Relaxed structures: ScVO4

Biaxial strain was applied to ScVO4 in the (110) plane. Positive strain is tensile. The atoms and the rest of the lattice relaxed, so that the only stress is the imposed one.

ScVO4 (I41/amd), -3% biaxial strain in the (110) plane, relaxed in HSE06 (VASP):
{"group": "Fddd", "origin": 2, "cell": {"a": 5.927, "b": 9.313, "c": 9.952}, "sites": [["O", "32h", 0.0548, 0.2768, 0.4686], ["Sc", "8b", 0.125, 0.125, 0.625], ["V", "8a", 0.125, 0.125, 0.125]]}

ScVO4 (I41/amd), -3% biaxial strain in the (110) plane, relaxed in PBEsol (Quantum ESPRESSO):
{"group": "Fddd", "origin": 2, "cell": {"a": 5.894, "b": 9.29, "c": 9.933}, "sites": [["O", "32h", 0.0564, 0.2759, 0.4694], ["Sc", "8b", 0.125, 0.125, 0.625], ["V", "8a", 0.125, 0.125, 0.125]]}

ScVO4 (I41/amd), -3% biaxial strain in the (110) plane, relaxed in r2SCAN (VASP):
{"group": "Fddd", "origin": 2, "cell": {"a": 5.948, "b": 9.326, "c": 9.964}, "sites": [["O", "32h", 0.0554, 0.2763, 0.4692], ["Sc", "8b", 0.125, 0.125, 0.625], ["V", "8a", 0.125, 0.125, 0.125]]}

ScVO4 (I41/amd), -1.5% biaxial strain in the (110) plane, relaxed in HSE06 (VASP):
{"group": "Fddd", "origin": 2, "cell": {"a": 6.018, "b": 9.457, "c": 9.774}, "sites": [["O", "32h", 0.0536, 0.2781, 0.4698], ["Sc", "8b", 0.125, 0.125, 0.625], ["V", "8a", 0.125, 0.125, 0.125]]}

ScVO4 (I41/amd), -1.5% biaxial strain in the (110) plane, relaxed in PBEsol (Quantum ESPRESSO):
{"group": "Fddd", "origin": 2, "cell": {"a": 5.986, "b": 9.434, "c": 9.753}, "sites": [["O", "32h", 0.0554, 0.2772, 0.4706], ["Sc", "8b", 0.125, 0.125, 0.625], ["V", "8a", 0.125, 0.125, 0.125]]}

ScVO4 (I41/amd), -1.5% biaxial strain in the (110) plane, relaxed in r2SCAN (VASP):
{"group": "Fddd", "origin": 2, "cell": {"a": 6.04, "b": 9.47, "c": 9.787}, "sites": [["O", "32h", 0.0544, 0.2775, 0.4704], ["Sc", "8b", 0.125, 0.125, 0.625], ["V", "8a", 0.125, 0.125, 0.125]]}

ScVO4 (I41/amd), +1.5% biaxial strain in the (110) plane, relaxed in HSE06 (VASP):
{"group": "Fddd", "origin": 2, "cell": {"a": 6.202, "b": 9.433, "c": 9.745}, "sites": [["O", "32h", 0.0507, 0.278, 0.9702], ["Sc", "8a", 0.125, 0.125, 0.125], ["V", "8b", 0.125, 0.125, 0.625]]}

ScVO4 (I41/amd), +1.5% biaxial strain in the (110) plane, relaxed in PBEsol (Quantum ESPRESSO):
{"group": "Fddd", "origin": 2, "cell": {"a": 6.168, "b": 9.407, "c": 9.721}, "sites": [["O", "32h", 0.0527, 0.2772, 0.971], ["Sc", "8a", 0.125, 0.125, 0.125], ["V", "8b", 0.125, 0.125, 0.625]]}

ScVO4 (I41/amd), +1.5% biaxial strain in the (110) plane, relaxed in r2SCAN (VASP):
{"group": "Fddd", "origin": 2, "cell": {"a": 6.224, "b": 9.445, "c": 9.758}, "sites": [["O", "32h", 0.0518, 0.2776, 0.9707], ["Sc", "8a", 0.125, 0.125, 0.125], ["V", "8b", 0.125, 0.125, 0.625]]}

ScVO4 (I41/amd), +3% biaxial strain in the (110) plane, relaxed in HSE06 (VASP):
{"group": "Fddd", "origin": 2, "cell": {"a": 6.293, "b": 9.27, "c": 9.889}, "sites": [["O", "32h", 0.049, 0.277, 0.9696], ["Sc", "8a", 0.125, 0.125, 0.125], ["V", "8b", 0.125, 0.125, 0.625]]}

ScVO4 (I41/amd), +3% biaxial strain in the (110) plane, relaxed in PBEsol (Quantum ESPRESSO):
{"group": "Fddd", "origin": 2, "cell": {"a": 6.259, "b": 9.242, "c": 9.865}, "sites": [["O", "32h", 0.051, 0.2762, 0.9704], ["Sc", "8a", 0.125, 0.125, 0.125], ["V", "8b", 0.125, 0.125, 0.625]]}

ScVO4 (I41/amd), +3% biaxial strain in the (110) plane, relaxed in r2SCAN (VASP):
{"group": "Fddd", "origin": 2, "cell": {"a": 6.316, "b": 9.281, "c": 9.902}, "sites": [["O", "32h", 0.0502, 0.2766, 0.9701], ["Sc", "8a", 0.125, 0.125, 0.125], ["V", "8b", 0.125, 0.125, 0.625]]}

ScVO4 (I41/amd), +3% biaxial strain in the (110) plane, other dimensions held, relaxed in HSE06 (VASP):
{"group": "Fddd", "origin": 2, "cell": {"a": 6.293, "b": 9.601, "c": 9.889}, "sites": [["O", "32h", 0.0492, 0.2789, 0.9695], ["Sc", "8a", 0.125, 0.125, 0.125], ["V", "8b", 0.125, 0.125, 0.625]]}

ScVO4 (I41/amd), +3% biaxial strain in the (110) plane, other dimensions held, relaxed in PBEsol (Quantum ESPRESSO):
{"group": "Fddd", "origin": 2, "cell": {"a": 6.259, "b": 9.578, "c": 9.865}, "sites": [["O", "32h", 0.0511, 0.2781, 0.9704], ["Sc", "8a", 0.125, 0.125, 0.125], ["V", "8b", 0.125, 0.125, 0.625]]}

ScVO4 (I41/amd), +3% biaxial strain in the (110) plane, other dimensions held, relaxed in r2SCAN (VASP):
{"group": "Fddd", "origin": 2, "cell": {"a": 6.316, "b": 9.614, "c": 9.902}, "sites": [["O", "32h", 0.0503, 0.2784, 0.97], ["Sc", "8a", 0.125, 0.125, 0.125], ["V", "8b", 0.125, 0.125, 0.625]]}
